Relaxed structures: InNbO4

In InNbO4, a fraction x of the In atoms was replaced by Y. Every composition used one cell of 12 atoms with 2 of these sites, and the atoms and the lattice relaxed.

YInNb2O8 (P2), relaxed in PBEsol (VASP):
{"group": "P2", "cell": {"a": 5.0, "b": 5.697, "c": 5.168, "beta": 92.84}, "sites": [["In", "1a", 0, 0.8045, 0], ["Nb", "1c", 0.5, 0.313, 0], ["Nb", "1d", 0.5, 0.686, 0.5], ["O", "2e", 0.2433, 0.8878, 0.3474], ["O", "2e", 0.2441, 0.1049, 0.8541], ["O", "2e", 0.2688, 0.5903, 0.7915], ["O", "2e", 0.2989, 0.4083, 0.2941], ["Y", "1b", 0, 0.214, 0.5]]}

YNbO4 (P2/c), relaxed in LDA (ABINIT):
{"group": "P2/c", "cell": {"a": 5.053, "b": 5.328, "c": 5.233, "beta": 96.03}, "sites": [["Nb", "2f", 0.5, 0.2972, 0.25], ["O", "4g", 0.2518, 0.0744, 0.0951], ["O", "4g", 0.2632, 0.4438, 0.4813], ["Y", "2e", 0, 0.2405, 0.75]]}
